Relaxed structures: Sn4GeSi3

Hydrostatic pressure was applied to Sn4GeSi3. The atoms and the lattice relaxed at each pressure.

Sn4GeSi3 (P3m1), at 1 GPa, relaxed in r2SCAN (VASP):
{"group": "P3m1", "cell": {"a": 4.183, "c": 14.206}, "sites": [["Ge", "1a", 0, 0, 0.7728], ["Si", "1a", 0, 0, 0.2729], ["Si", "1c", "2/3", "1/3", 0.2281], ["Si", "1c", "2/3", "1/3", 0.7243], ["Sn", "1a", 0, 0, 0.4549], ["Sn", "1a", 0, 0, 0.9584], ["Sn", "1c", "2/3", "1/3", 0.046], ["Sn", "1c", "2/3", "1/3", 0.5426]]}

Sn4GeSi3 (P3m1), at 1 GPa, relaxed in PBEsol (VASP):
{"group": "P3m1", "cell": {"a": 4.153, "c": 14.198}, "sites": [["Ge", "1a", 0, 0, 0.7721], ["Si", "1a", 0, 0, 0.2716], ["Si", "1c", "2/3", "1/3", 0.2294], ["Si", "1c", "2/3", "1/3", 0.7249], ["Sn", "1a", 0, 0, 0.4533], ["Sn", "1a", 0, 0, 0.9575], ["Sn", "1c", "2/3", "1/3", 0.0476], ["Sn", "1c", "2/3", "1/3", 0.5436]]}

Sn4GeSi3 (P3m1), at 2 GPa, relaxed in r2SCAN (VASP):
{"group": "P3m1", "cell": {"a": 4.158, "c": 14.151}, "sites": [["Ge", "1a", 0, 0, 0.7726], ["Si", "1a", 0, 0, 0.2726], ["Si", "1c", "2/3", "1/3", 0.2284], ["Si", "1c", "2/3", "1/3", 0.7245], ["Sn", "1a", 0, 0, 0.4544], ["Sn", "1a", 0, 0, 0.958], ["Sn", "1c", "2/3", "1/3", 0.0465], ["Sn", "1c", "2/3", "1/3", 0.543]]}

Sn4GeSi3 (P3m1), at 2 GPa, relaxed in PBEsol (VASP):
{"group": "P3m1", "cell": {"a": 4.127, "c": 14.14}, "sites": [["Ge", "1a", 0, 0, 0.7719], ["Si", "1a", 0, 0, 0.2713], ["Si", "1c", "2/3", "1/3", 0.2298], ["Si", "1c", "2/3", "1/3", 0.7251], ["Sn", "1a", 0, 0, 0.4528], ["Sn", "1a", 0, 0, 0.9571], ["Sn", "1c", "2/3", "1/3", 0.0482], ["Sn", "1c", "2/3", "1/3", 0.5439]]}

Sn4GeSi3 (P3m1), at 3 GPa, relaxed in r2SCAN (VASP):
{"group": "P3m1", "cell": {"a": 4.135, "c": 14.098}, "sites": [["Ge", "1a", 0, 0, 0.7725], ["Si", "1a", 0, 0, 0.2722], ["Si", "1c", "2/3", "1/3", 0.2287], ["Si", "1c", "2/3", "1/3", 0.7247], ["Sn", "1a", 0, 0, 0.454], ["Sn", "1a", 0, 0, 0.9577], ["Sn", "1c", "2/3", "1/3", 0.0469], ["Sn", "1c", "2/3", "1/3", 0.5433]]}

Sn4GeSi3 (P3m1), at 3 GPa, relaxed in PBEsol (VASP):
{"group": "P3m1", "cell": {"a": 4.102, "c": 14.085}, "sites": [["Ge", "1a", 0, 0, 0.7717], ["Si", "1a", 0, 0, 0.2709], ["Si", "1c", "2/3", "1/3", 0.2302], ["Si", "1c", "2/3", "1/3", 0.7253], ["Sn", "1a", 0, 0, 0.4522], ["Sn", "1a", 0, 0, 0.9567], ["Sn", "1c", "2/3", "1/3", 0.0487], ["Sn", "1c", "2/3", "1/3", 0.5443]]}
